Relaxed structures: Ta2Ti3C5

Films of Ta2Ti3C5 with (010) faces were cut to different thicknesses. Each has the bulk's composition, and bare surfaces. The in-plane lattice was held at the bulk's, and all atoms relaxed.

Ta2Ti3C5 (Immm), relaxed in PBEsol:
{"group": "Immm", "cell": {"a": 3.082, "b": 4.36, "c": 15.401}, "sites": [["C", "2d", 0, 0.5, 0], ["C", "4j", 0, 0.5, 0.2018], ["C", "4j", 0, 0.5, 0.4001], ["Ta", "4i", 0, 0, 0.399], ["Ti", "2a", 0, 0, 0], ["Ti", "4i", 0, 0, 0.201]]}

Ta2Ti3C5 (Immm), relaxed in r2SCAN+rVV10:
{"group": "Immm", "cell": {"a": 3.097, "b": 4.38, "c": 15.48}, "sites": [["C", "2d", 0, 0.5, 0], ["C", "4j", 0, 0.5, 0.2014], ["C", "4j", 0, 0.5, 0.4001], ["Ta", "4i", 0, 0, 0.3991], ["Ti", "2a", 0, 0, 0], ["Ti", "4i", 0, 0, 0.2011]]}

The (010) surface of Ta2Ti3C5 (Immm), 4.4 Å film, relaxed in r2SCAN:
20
Lattice="15.5059 0 0 0 3.1021 0 0 0 15.18" pbc="T T F"
C 0 0 6.445
C 3.12 0 6.462
C 6.211 0 6.522
C 9.295 0 6.522
C 12.385 0 6.462
Ta 1.565 1.551 6.597
Ti 4.63 1.551 6.575
Ti 7.753 1.551 6.564
Ti 10.876 1.551 6.575
Ta 13.941 1.551 6.597
Ti 0 0 8.616
Ti 3.123 0 8.605
Ta 6.188 0 8.583
Ta 9.318 0 8.583
Ti 12.383 0 8.605
C 1.542 1.551 8.658
C 4.633 1.551 8.718
C 7.753 1.551 8.735
C 10.873 1.551 8.718
C 13.964 1.551 8.658

The (010) surface of Ta2Ti3C5 (Immm), 4.4 Å film, relaxed in PBEsol:
20
Lattice="15.4014 0 0 0 3.0816 0 0 0 15.18" pbc="T T F"
C 0 0 6.43
C 3.107 0 6.457
C 6.17 0 6.521
C 9.232 0 6.521
C 12.294 0 6.457
Ta 1.558 1.541 6.59
Ti 4.608 1.541 6.585
Ti 7.701 1.541 6.581
Ti 10.794 1.541 6.585
Ta 13.844 1.541 6.59
Ti 0 0 8.599
Ti 3.093 0 8.595
Ta 6.143 0 8.59
Ta 9.259 0 8.59
Ti 12.309 0 8.595
C 1.531 1.541 8.659
C 4.594 1.541 8.723
C 7.701 1.541 8.75
C 10.808 1.541 8.723
C 13.87 1.541 8.659

The (010) surface of Ta2Ti3C5 (Immm), 6.5 Å film, relaxed in r2SCAN:
30
Lattice="15.5059 0 0 0 3.1021 0 0 0 17.3599" pbc="T T F"
C 0 0 6.438
C 3.125 0 6.458
C 6.208 0 6.466
C 9.298 0 6.466
C 12.381 0 6.458
Ta 1.57 1.551 6.622
Ti 4.658 1.551 6.583
Ti 7.753 1.551 6.571
Ti 10.848 1.551 6.583
Ta 13.936 1.551 6.622
Ti 0 0 8.68
Ti 3.159 0 8.68
Ta 6.206 0 8.68
Ta 9.3 0 8.68
Ti 12.347 0 8.68
C 1.56 1.551 8.68
C 4.642 1.551 8.68
C 7.753 1.551 8.68
C 10.864 1.551 8.68
C 13.946 1.551 8.68
Ta 1.57 1.551 10.738
Ta 13.936 1.551 10.738
Ti 4.658 1.551 10.777
Ti 7.753 1.551 10.789
Ti 10.848 1.551 10.777
C 0 0 10.922
C 3.125 0 10.902
C 6.208 0 10.894
C 9.298 0 10.894
C 12.381 0 10.902

The (010) surface of Ta2Ti3C5 (Immm), 6.5 Å film, relaxed in PBEsol:
30
Lattice="15.4014 0 0 0 3.0816 0 0 0 17.3599" pbc="T T F"
C 0 0 6.445
C 3.114 0 6.468
C 6.168 0 6.475
C 9.233 0 6.475
C 12.287 0 6.468
Ta 1.56 1.541 6.63
Ti 4.626 1.541 6.597
Ti 7.701 1.541 6.586
Ti 10.775 1.541 6.597
Ta 13.841 1.541 6.63
Ti 0 0 8.68
Ti 3.132 0 8.68
Ta 6.161 0 8.68
Ta 9.24 0 8.68
Ti 12.27 0 8.68
C 1.549 1.541 8.68
C 4.603 1.541 8.68
C 7.701 1.541 8.68
C 10.798 1.541 8.68
C 13.853 1.541 8.68
Ta 1.56 1.541 10.73
Ta 13.841 1.541 10.73
Ti 4.626 1.541 10.763
Ti 7.701 1.541 10.774
Ti 10.775 1.541 10.763
C 0 0 10.915
C 3.114 0 10.892
C 6.168 0 10.885
C 9.233 0 10.885
C 12.287 0 10.892

The (010) surface of Ta2Ti3C5 (Immm), 8.7 Å film, relaxed in r2SCAN:
40
Lattice="15.5059 0 0 0 3.1021 0 0 0 19.5399" pbc="T T F"
C 0 0 6.425
C 3.122 0 6.448
C 12.384 0 6.448
C 6.207 0 6.475
C 9.299 0 6.475
Ta 1.573 1.551 6.598
Ti 4.663 1.551 6.581
Ti 7.753 1.551 6.577
Ti 10.843 1.551 6.581
Ta 13.933 1.551 6.598
C 1.552 1.551 8.633
C 13.954 1.551 8.633
Ti 0 0 8.706
Ti 3.141 0 8.704
Ta 6.197 0 8.708
Ta 9.308 0 8.708
Ti 12.365 0 8.704
C 4.632 1.551 8.655
C 7.753 1.551 8.657
C 10.874 1.551 8.655
Ta 1.556 1.551 10.832
Ti 4.612 1.551 10.836
Ti 7.753 1.551 10.834
Ti 10.894 1.551 10.836
Ta 13.95 1.551 10.832
C 0 0 10.883
C 3.121 0 10.884
C 6.201 0 10.907
C 9.305 0 10.907
C 12.385 0 10.884
Ta 6.18 0 12.942
Ta 9.326 0 12.942
Ti 0 0 12.963
Ti 3.09 0 12.959
Ti 12.416 0 12.959
C 1.546 1.551 13.065
C 4.631 1.551 13.091
C 7.753 1.551 13.115
C 10.875 1.551 13.091
C 13.96 1.551 13.065

The (010) surface of Ta2Ti3C5 (Immm), 8.7 Å film, relaxed in PBEsol:
40
Lattice="15.4014 0 0 0 3.0816 0 0 0 19.5399" pbc="T T F"
C 0 0 6.438
C 3.112 0 6.464
C 6.168 0 6.488
C 9.233 0 6.488
C 12.29 0 6.464
Ta 1.563 1.541 6.611
Ti 4.632 1.541 6.602
Ti 7.701 1.541 6.598
Ti 10.769 1.541 6.602
Ta 13.838 1.541 6.611
C 1.541 1.541 8.643
C 13.86 1.541 8.643
Ti 0 0 8.711
Ti 3.116 0 8.71
Ta 6.154 0 8.713
Ta 9.248 0 8.713
Ti 12.286 0 8.71
C 4.594 1.541 8.667
C 7.701 1.541 8.67
C 10.808 1.541 8.667
Ta 1.547 1.541 10.827
Ti 4.585 1.541 10.83
Ti 7.701 1.541 10.829
Ti 10.816 1.541 10.83
Ta 13.854 1.541 10.827
C 0 0 10.87
C 3.107 0 10.873
C 6.16 0 10.897
C 9.242 0 10.897
C 12.294 0 10.873
Ti 0 0 12.942
Ti 3.068 0 12.938
Ta 6.138 0 12.929
Ta 9.264 0 12.929
Ti 12.333 0 12.938
C 1.533 1.541 13.052
C 4.589 1.541 13.076
C 7.701 1.541 13.102
C 10.812 1.541 13.076
C 13.869 1.541 13.052

The (010) surface of Ta2Ti3C5 (Immm), 8.7 Å film, relaxed in r2SCAN+rVV10:
40
Lattice="15.48 0 0 0 3.0968 0 0 0 19.5399" pbc="T T F"
C 0 0 6.427
C 3.118 0 6.451
C 6.197 0 6.477
C 9.283 0 6.477
C 12.362 0 6.451
Ta 1.57 1.548 6.6
Ti 4.656 1.548 6.583
Ti 7.74 1.548 6.579
Ti 10.824 1.548 6.583
Ta 13.91 1.548 6.6
C 1.549 1.548 8.635
C 13.931 1.548 8.635
Ti 0 0 8.708
Ti 3.134 0 8.706
Ta 6.187 0 8.709
Ta 9.293 0 8.709
Ti 12.346 0 8.706
C 4.623 1.548 8.657
C 7.74 1.548 8.659
C 10.857 1.548 8.657
Ta 1.553 1.548 10.831
Ti 4.606 1.548 10.834
Ti 7.74 1.548 10.832
Ti 10.874 1.548 10.834
Ta 13.927 1.548 10.831
C 0 0 10.881
C 3.117 0 10.882
C 6.191 0 10.905
C 9.289 0 10.905
C 12.363 0 10.882
Ta 6.17 0 12.94
Ta 9.31 0 12.94
Ti 0 0 12.961
Ti 3.084 0 12.956
Ti 12.396 0 12.956
C 1.543 1.548 13.063
C 4.622 1.548 13.089
C 7.74 1.548 13.112
C 10.858 1.548 13.089
C 13.937 1.548 13.063
